Relaxed structures from a DFT study of B on Hf's site in HfO2 (P42/nmc)

They can include metastable forms and reference structures, such as a clean host or a free molecule. Learned potentials proposed many of the starting structures, and made any amorphous part.

A periodic cell (BHf19O40, net moment 1 μB), relaxed in HSE06:
60
Lattice="3.5764 7.1528 -5.2019 3.5764 7.1528 5.2019 7.1528 -3.5764 -5.2019" pbc="T T T"
O 9.885 2.874 -8.115
O 7.932 4.456 -7.591
Hf 6.213 4.388 -6.508
Hf 9.691 4.493 -6.549
O 6.399 2.688 -5.456
O 9.846 2.703 -5.51
O 6.187 6.149 -5.474
O 13.586 9.774 -5.535
O 9.945 6.264 -5.448
O 8.129 4.496 -4.98
O 8.077 0.866 -4.933
O 8.016 7.975 -4.929
O 11.673 8.115 -4.92
O 4.614 7.985 -4.735
Hf 4.455 6.057 -4.003
Hf 8.019 9.815 -3.986
Hf 8.085 2.668 -3.93
Hf 7.955 6.215 -3.858
Hf 11.595 9.851 -3.865
Hf 8.025 -0.921 -3.845
Hf 4.53 2.57 -3.828
Hf 11.561 6.392 -3.798
O 2.683 2.689 -2.97
O 6.294 10.142 -3.034
O 6.199 -0.982 -2.861
O 9.864 2.638 -2.9
O 6.297 2.738 -2.871
O 6.206 6.056 -2.918
O 9.792 9.755 -2.865
O 9.746 6.471 -2.84
O 4.42 4.453 -2.405
O 8.103 4.483 -2.358
O 8.025 8.078 -2.399
O 8.133 11.702 -2.435
O 7.983 0.908 -2.331
O 4.49 0.966 -2.29
O 11.669 8.083 -2.331
O 4.582 8.36 -1.987
Hf 6.241 4.543 -1.362
Hf 6.277 11.57 -1.44
Hf 2.645 0.831 -1.284
Hf 2.708 4.442 -1.274
Hf 9.815 4.4 -1.26
Hf 6.257 0.9 -1.25
Hf 9.854 8 -1.207
B 5.161 8.648 -0.792
O 5.962 9.696 -0.465
O 2.726 2.647 -0.35
O 6.234 2.708 -0.26
O 9.976 6.188 -0.262
O 6.292 6.081 -0.093
O 7.948 11.398 0.145
O 8.193 4.413 0.245
O 4.398 4.455 0.179
O 8.284 8.023 0.301
O 4.558 8.073 0.34
Hf 7.974 6.24 1.229
Hf 4.557 6.175 1.255
O 6.266 6.418 2.379
O 4.418 8.181 2.941

A periodic cell (BHf19O40, charge +3), relaxed in DD-RSH-CAM:
60
Lattice="3.5764 7.1528 -5.2019 3.5764 7.1528 5.2019 7.1528 -3.5764 -5.2019" pbc="T T T"
O 9.821 2.763 -8.101
O 10.002 6.093 -7.958
O 7.979 4.539 -7.615
Hf 6.254 4.429 -6.507
Hf 9.889 4.462 -6.426
O 6.304 6.242 -5.572
O 9.862 2.59 -5.486
O 13.392 9.923 -5.463
O 6.225 2.722 -5.395
O 9.745 6.34 -5.417
O 4.412 4.52 -5.074
O 7.969 0.925 -4.988
O 8.122 4.418 -5.033
O 11.834 7.949 -4.99
O 7.927 8.101 -4.862
Hf 8.063 6.212 -4.082
Hf 4.382 6.296 -4.017
Hf 8.038 9.94 -3.995
Hf 8.151 -0.821 -3.939
Hf 8.132 2.697 -3.879
Hf 4.547 2.82 -3.896
Hf 11.609 9.753 -3.938
Hf 11.519 6.269 -3.783
O 6.323 10.077 -2.952
O 2.747 2.709 -2.944
O 9.912 2.654 -2.852
O 6.358 6.515 -2.915
O 6.314 2.764 -2.819
O 9.646 6.618 -2.786
O 9.735 9.618 -2.805
O 4.565 4.545 -2.516
O 8.184 11.706 -2.484
O 4.606 0.867 -2.425
O 8.065 0.957 -2.401
O 8.105 4.516 -2.427
O 11.708 8.088 -2.381
O 4.629 7.767 -2.143
B 5.715 7.034 -1.789
Hf 2.714 0.941 -1.369
Hf 2.806 4.482 -1.427
Hf 6.344 11.664 -1.438
Hf 6.348 0.868 -1.339
Hf 6.344 4.342 -1.315
Hf 9.798 4.554 -1.243
Hf 10.026 8.085 -1.223
O 7.115 8.593 -0.96
O 5.896 6.334 -0.648
O 2.687 2.756 -0.343
O 6.522 9.682 -0.34
O 6.367 2.588 -0.228
O 9.774 6.3 -0.131
O 8.003 8.081 -0.005
O 4.595 4.436 0.094
O 7.894 4.53 0.218
O 0.952 0.945 0.327
O 4.103 8.114 0.44
Hf 4.484 6.252 1.148
Hf 8.169 6.174 1.452
O 6.256 6.556 2.111
O 4.404 8.363 3.002

A periodic cell (BHf19O40, charge +2, net moment 1 μB), relaxed in DD-RSH-CAM:
60
Lattice="3.5764 7.1528 -5.2019 3.5764 7.1528 5.2019 7.1528 -3.5764 -5.2019" pbc="T T T"
O 9.777 2.58 -8.178
O 8.107 4.519 -7.586
Hf 6.334 4.474 -6.615
Hf 9.907 4.595 -6.354
O 9.837 2.692 -5.506
O 6.158 6.175 -5.535
O 13.399 10.011 -5.497
O 6.306 2.848 -5.404
O 9.73 6.444 -5.337
O 7.952 0.981 -4.962
O 8.156 4.545 -4.98
O 11.82 7.984 -5.034
O 7.762 8.13 -4.745
Hf 8.166 -0.806 -3.982
Hf 4.358 6.211 -4.025
Hf 8.085 2.767 -3.912
Hf 8.025 6.289 -3.942
Hf 11.591 9.854 -3.946
Hf 8.032 9.983 -3.938
Hf 4.668 -0.827 -3.763
Hf 4.577 2.718 -3.848
Hf 11.484 6.353 -3.737
O 2.704 2.647 -3.096
O 9.911 2.757 -2.898
O 6.213 6.319 -2.909
O 6.293 10.173 -2.898
O 6.301 2.777 -2.787
O 9.793 9.781 -2.816
O 6.475 -0.942 -2.709
O 9.682 6.478 -2.719
O 4.498 4.493 -2.459
O 8.174 11.793 -2.475
O 8.076 1.094 -2.418
O 8.049 4.524 -2.39
O 11.614 8.045 -2.339
O 4.562 0.877 -2.192
O 4.518 7.688 -2.194
O 7.867 8.048 -2.135
B 5.724 7.113 -1.805
O 6.764 8.248 -1.524
Hf 6.336 11.88 -1.51
Hf 2.727 4.578 -1.423
Hf 2.679 0.918 -1.26
Hf 6.404 0.929 -1.324
Hf 6.269 4.411 -1.295
Hf 9.792 4.61 -1.322
Hf 9.902 8.119 -1.117
O 5.847 6.367 -0.621
O 2.621 2.801 -0.374
O 6.296 2.63 -0.197
O 9.903 6.246 -0.134
O 7.703 11.475 0.112
O 4.533 4.487 0.151
O 7.864 4.605 0.249
O 1.043 0.922 0.377
O 8.358 8.086 0.427
O 4.21 8.218 0.392
Hf 4.537 6.349 1.151
O 6.316 6.478 2.152
O 4.432 8.272 2.973

A periodic cell (BHf19O40, charge +1), relaxed in DD-RSH-CAM:
60
Lattice="3.5764 7.1528 -5.2019 3.5764 7.1528 5.2019 7.1528 -3.5764 -5.2019" pbc="T T T"
O 9.745 2.546 -8.154
O 8.084 4.438 -7.588
Hf 6.272 4.507 -6.615
Hf 9.844 4.566 -6.381
O 6.434 6.264 -5.619
O 9.878 2.677 -5.494
O 9.548 6.396 -5.544
O 13.423 9.86 -5.475
O 6.322 2.817 -5.389
O 4.575 4.533 -5.07
O 8.153 4.433 -4.985
O 11.493 8.071 -4.865
O 7.979 0.959 -4.818
O 7.868 8.21 -4.796
Hf 7.996 6.271 -4.148
Hf 4.533 2.722 -4.018
Hf 4.318 6.238 -4.002
Hf 8.189 -0.87 -3.914
Hf 11.517 9.912 -3.903
Hf 8.015 10.055 -3.932
Hf 4.673 -0.859 -3.812
Hf 8.081 2.765 -3.811
Hf 11.902 6.338 -3.822
O 9.855 6.066 -2.952
O 6.265 6.476 -2.968
O 9.894 2.815 -2.884
O 6.469 -1.062 -2.809
O 6.25 2.711 -2.768
O 9.758 9.777 -2.767
O 6.324 9.939 -2.809
O 2.909 2.66 -2.717
O 4.562 4.626 -2.457
O 8.991 7.129 -2.545
O 8.03 4.473 -2.364
O 8.066 11.702 -2.42
O 4.561 0.727 -2.269
O 8.109 0.98 -2.278
O 4.529 7.71 -2.189
O 11.67 7.872 -2.246
B 5.639 7.012 -1.853
Hf 9.875 4.451 -1.359
Hf 2.809 4.56 -1.379
Hf 6.35 0.978 -1.279
Hf 6.3 4.428 -1.295
Hf 6.332 11.536 -1.296
Hf 2.786 1.027 -1.22
Hf 10.023 8.126 -1.014
O 5.953 6.473 -0.663
O 6.236 2.721 -0.191
O 2.67 2.845 -0.21
O 9.983 6.183 -0.232
O 6.311 10.007 0.003
O 4.554 4.566 0.16
O 7.938 4.559 0.22
O 1.07 0.888 0.325
O 8.345 8.048 0.32
O 4.14 8.254 0.398
Hf 4.48 6.426 1.204
O 6.318 6.212 2.048
O 4.582 8.108 2.912

A periodic cell (BHf19O40, net moment 1 μB), relaxed in DD-RSH-CAM:
60
Lattice="3.5764 7.1528 -5.2019 3.5764 7.1528 5.2019 7.1528 -3.5764 -5.2019" pbc="T T T"
O 9.744 2.5 -8.189
O 10.076 6.108 -7.993
O 8.139 4.454 -7.582
Hf 6.314 4.52 -6.604
Hf 9.864 4.578 -6.356
O 6.462 6.261 -5.603
O 9.883 2.677 -5.52
O 9.611 6.398 -5.505
O 13.431 9.894 -5.512
O 6.324 2.792 -5.441
O 4.588 4.536 -5.06
O 8.17 4.461 -4.958
O 8.004 0.956 -4.851
O 11.517 8.091 -4.877
O 7.917 8.202 -4.808
Hf 4.502 2.737 -4.01
Hf 4.316 6.246 -4.023
Hf 8.093 6.317 -4.013
Hf 11.548 9.949 -3.95
Hf 8.206 -0.841 -3.927
Hf 8.072 2.756 -3.852
Hf 8.046 10.024 -3.905
Hf 4.698 -0.862 -3.8
Hf 11.84 6.337 -3.819
O 9.897 6.069 -2.958
O 6.215 6.38 -2.979
O 9.886 2.801 -2.924
O 6.251 2.705 -2.802
O 9.826 9.835 -2.823
O 6.332 9.954 -2.819
O 2.867 2.619 -2.734
O 8.024 4.463 -2.371
O 4.525 4.563 -2.442
O 8.086 11.696 -2.392
O 8.115 0.98 -2.291
O 8.447 7.492 -2.319
O 4.569 0.704 -2.24
O 4.522 7.677 -2.197
O 11.655 7.854 -2.238
B 5.624 6.967 -1.865
Hf 2.771 4.541 -1.37
Hf 9.884 4.506 -1.44
Hf 6.359 0.968 -1.286
Hf 6.285 4.423 -1.321
Hf 6.338 11.553 -1.296
Hf 2.805 0.995 -1.201
Hf 9.951 8.085 -1.09
O 5.944 6.449 -0.669
O 6.253 2.719 -0.228
O 2.69 2.823 -0.215
O 9.982 6.18 -0.223
O 6.308 10.022 -0.014
O 4.558 4.543 0.187
O 7.92 4.586 0.213
O 1.093 0.902 0.342
O 8.365 8.053 0.394
O 4.188 8.22 0.387
Hf 4.501 6.405 1.216
O 6.344 6.178 2.051
O 4.612 8.013 2.919

A periodic cell (BHf19O40, charge -1), relaxed in DD-RSH-CAM:
60
Lattice="3.5764 7.1528 -5.2019 3.5764 7.1528 5.2019 7.1528 -3.5764 -5.2019" pbc="T T T"
O 9.894 2.846 -8.078
O 8.007 4.474 -7.559
Hf 6.267 4.428 -6.519
Hf 9.726 4.526 -6.517
O 6.384 2.687 -5.504
O 9.861 2.751 -5.495
O 6.135 6.175 -5.466
O 9.963 6.3 -5.46
O 13.525 9.79 -5.514
O 4.343 4.26 -5.024
O 8.118 4.542 -4.961
O 7.975 7.958 -5.032
O 8.163 0.919 -4.894
O 11.642 8.134 -4.888
O 4.527 8.001 -4.709
Hf 4.446 6.076 -4.011
Hf 8.057 9.718 -3.955
Hf 8.077 -0.874 -3.867
Hf 8.071 2.725 -3.933
Hf 11.659 9.888 -3.869
Hf 4.5 2.578 -3.841
Hf 7.968 6.303 -3.78
Hf 11.573 6.405 -3.821
O 2.656 2.589 -2.968
O 6.335 10.162 -3.032
O 6.231 -0.955 -2.878
O 9.826 2.62 -2.905
O 6.275 2.705 -2.9
O 6.182 6.024 -2.919
O 9.838 9.915 -2.898
O 9.819 6.186 -2.839
O 8.157 8.049 -2.547
O 4.372 4.415 -2.371
O 8.134 11.784 -2.36
O 4.501 0.942 -2.348
O 7.995 0.89 -2.313
O 8.048 4.444 -2.308
O 11.626 8.047 -2.324
O 4.601 8.389 -1.975
Hf 6.289 11.607 -1.442
Hf 2.678 0.824 -1.316
Hf 6.26 0.908 -1.295
Hf 6.182 4.532 -1.346
Hf 9.822 4.455 -1.278
Hf 9.731 8.037 -1.322
Hf 2.665 4.471 -1.192
B 5.18 8.667 -0.792
O 5.949 9.726 -0.454
O 2.641 2.624 -0.347
O 6.202 2.697 -0.285
O 9.96 6.26 -0.3
O 6.269 6.044 -0.067
O 4.353 4.436 0.236
O 8.225 4.441 0.272
O 8.255 8.045 0.273
O 4.573 8.088 0.333
Hf 8.021 6.268 1.222
Hf 4.571 6.182 1.313
O 6.336 6.355 2.384
O 4.452 7.968 2.948

A periodic cell (BHf19O40, net moment 1 μB), relaxed in DD-RSH-CAM:
60
Lattice="3.5764 7.1528 -5.2019 3.5764 7.1528 5.2019 7.1528 -3.5764 -5.2019" pbc="T T T"
O 9.889 2.87 -8.115
O 7.932 4.454 -7.59
Hf 6.216 4.391 -6.506
Hf 9.687 4.494 -6.549
O 6.401 2.684 -5.463
O 9.844 2.704 -5.517
O 6.187 6.153 -5.48
O 13.59 9.766 -5.539
O 9.935 6.267 -5.449
O 8.133 4.495 -4.974
O 8.065 0.867 -4.935
O 8.014 7.979 -4.919
O 11.659 8.115 -4.912
O 4.612 7.984 -4.728
Hf 4.458 6.055 -4.009
Hf 8.015 9.819 -3.983
Hf 8.084 2.668 -3.931
Hf 7.967 6.214 -3.859
Hf 11.595 9.852 -3.863
Hf 8.023 -0.916 -3.847
Hf 4.535 2.569 -3.823
Hf 11.565 6.392 -3.793
O 2.685 2.684 -2.974
O 6.287 10.154 -3.039
O 6.198 -0.988 -2.864
O 9.864 2.632 -2.909
O 6.3 2.741 -2.875
O 6.209 6.032 -2.932
O 9.794 9.762 -2.868
O 9.757 6.472 -2.845
O 4.417 4.453 -2.402
O 8.107 4.482 -2.354
O 8.03 8.081 -2.387
O 8.134 11.702 -2.433
O 7.983 0.91 -2.326
O 4.49 0.97 -2.281
O 11.672 8.08 -2.326
O 4.57 8.373 -1.978
Hf 6.241 4.535 -1.366
Hf 6.276 11.572 -1.446
Hf 2.649 0.832 -1.286
Hf 2.711 4.439 -1.269
Hf 9.821 4.395 -1.259
Hf 6.257 0.905 -1.248
Hf 9.862 7.997 -1.207
B 5.146 8.66 -0.794
O 5.939 9.703 -0.472
O 2.726 2.643 -0.352
O 6.23 2.71 -0.258
O 9.975 6.185 -0.269
O 6.292 6.069 -0.091
O 7.947 11.394 0.146
O 8.2 4.409 0.247
O 4.393 4.454 0.185
O 8.3 8.021 0.312
O 4.553 8.081 0.335
Hf 7.978 6.237 1.228
Hf 4.559 6.177 1.253
O 6.268 6.423 2.37
O 4.421 8.176 2.944

A periodic cell (BHf19O40, charge +2, atomic moments summing to 0.9 μB), relaxed in r2SCAN:
60
Lattice="3.5764 7.1528 -5.2019 3.5764 7.1528 5.2019 7.1528 -3.5764 -5.2019" pbc="T T T"
O 9.832 2.718 -8.076
O 9.984 6.028 -8.009
O 7.978 4.386 -7.595
Hf 6.288 4.417 -6.462
Hf 9.784 4.438 -6.524
O 6.366 6.208 -5.58
O 6.344 2.735 -5.358
O 9.917 2.66 -5.441
O 9.873 6.248 -5.388
O 13.351 9.889 -5.447
O 4.394 4.425 -4.998
O 8.173 4.407 -5.012
O 8.056 0.912 -4.935
O 11.738 8.007 -4.896
O 8.006 8.057 -4.705
Hf 8.071 6.157 -4.006
Hf 8.102 9.924 -3.973
Hf 8.166 -0.892 -3.934
Hf 4.609 2.677 -3.851
Hf 11.61 9.856 -3.923
Hf 8.1 2.693 -3.846
Hf 4.518 6.2 -3.847
Hf 11.544 6.306 -3.768
O 2.741 2.492 -3.053
O 6.354 5.958 -3.006
O 6.356 10.125 -3.004
O 9.909 2.571 -2.861
O 6.327 2.758 -2.783
O 9.662 6.57 -2.742
O 9.732 9.56 -2.75
O 4.467 4.419 -2.388
O 8.191 4.404 -2.385
O 8.213 11.725 -2.409
O 8.04 0.904 -2.318
O 11.744 7.958 -2.313
O 4.631 0.845 -2.207
O 4.592 7.709 -2.078
Hf 2.709 0.889 -1.366
Hf 6.324 4.531 -1.376
Hf 6.348 11.731 -1.43
Hf 2.773 4.521 -1.3
Hf 6.384 0.906 -1.172
Hf 9.829 4.487 -1.223
Hf 10.034 8.043 -1.13
O 6.501 8.637 -1.096
B 5.359 7.615 -0.875
O 5.956 6.39 -0.481
O 2.711 2.7 -0.379
O 6.242 9.767 -0.427
O 6.363 2.68 -0.192
O 10.01 6.196 -0.176
O 4.583 4.469 0.18
O 7.947 4.609 0.233
O 8.369 8.026 0.331
O 4.526 8.079 0.267
O 1.075 0.836 0.396
Hf 4.548 6.209 1.285
Hf 8.219 6.314 1.381
O 6.344 6.476 2.188
O 4.389 8.15 2.899
